Hexagonal Ba6Mg6In4GaGe from first principles

Ba6Mg6In4GaGe was derived from Ca3Mg3In2Ga (P-62m) by replacing Ca by Ba, then replacing 50% of the Ga by Ge in an ordered pattern.

PBEsol: plane-wave DFT (our DFT code), gave the structure
PET-MAD-S 1.6: machine-learned potential, relaxed for itself
r2SCAN: meta-GGA DFT (our DFT code), relaxed for itself

Computing times, on virtual CPUs of a shared AMD EPYC server
Method | k-points | One run
PBEsol (our DFT code) | 5×5×3 | 59 s on 1 CPU
r2SCAN (our DFT code) | 5×5×3 | 40 s on 2 CPUs
mBEEF (VASP) | 5×5×3 | not given
PET-MAD-S 1.6 | n/a | under 1 s on 1 CPU
One run is the wall time to compute the 18-atom cell from scratch, at fixed geometry with those k-points, plus any analysis of its bands, orbitals and charges, which differs between methods.

The density of states is a broadened average over interpolated bands, and can be 20% or more from the value at the Fermi level itself.

Property | Method and value
Formation energy (eV/atom) | PBEsol gives −0.309, PET-MAD-S 1.6 gives −0.382, r2SCAN gives −0.346
Volume per atom (Å³) | PBEsol gives 31.01, PET-MAD-S 1.6 gives 32.53, r2SCAN gives 33.13
Bulk modulus (GPa) | PET-MAD-S 1.6 gives 28, r2SCAN gives 28
Density of states within 0.4 eV of E_F (states/eV per atom) | PBEsol gives 0.74, r2SCAN gives 0.64
Shear modulus (GPa) | PET-MAD-S 1.6 gives 14, r2SCAN gives 13
Debye temperature from elasticity (K) | PET-MAD-S 1.6 gives 182, r2SCAN gives 179

It has no band gap in PBEsol. The hybrid HSE06 in our DFT code has no result, as it relaxes the crystal to another structure.

At 0 K, PBEsol finds no imaginary vibration at the zone centre, though r2SCAN finds it unstable, with imaginary vibration at the zone centre (down to 43i cm⁻¹).

data_Ba6Mg6In4GaGe
_symmetry_space_group_name_H-M 'P-62m'
_symmetry_Int_Tables_number 189
_cell_length_a 8.046
_cell_length_b 8.046
_cell_length_c 9.958
_cell_angle_alpha 90
_cell_angle_beta 90
_cell_angle_gamma 120
loop_
_atom_site_label
_atom_site_fract_x
_atom_site_fract_y
_atom_site_fract_z
Mg1 0 0.7691 0.2512
Ba1 0 0.4148 0
Ba2 0 0.4215 0.5
Ge1 0 0 0
Ga1 0 0 0.5
In1 0.3333 0.6667 0.2488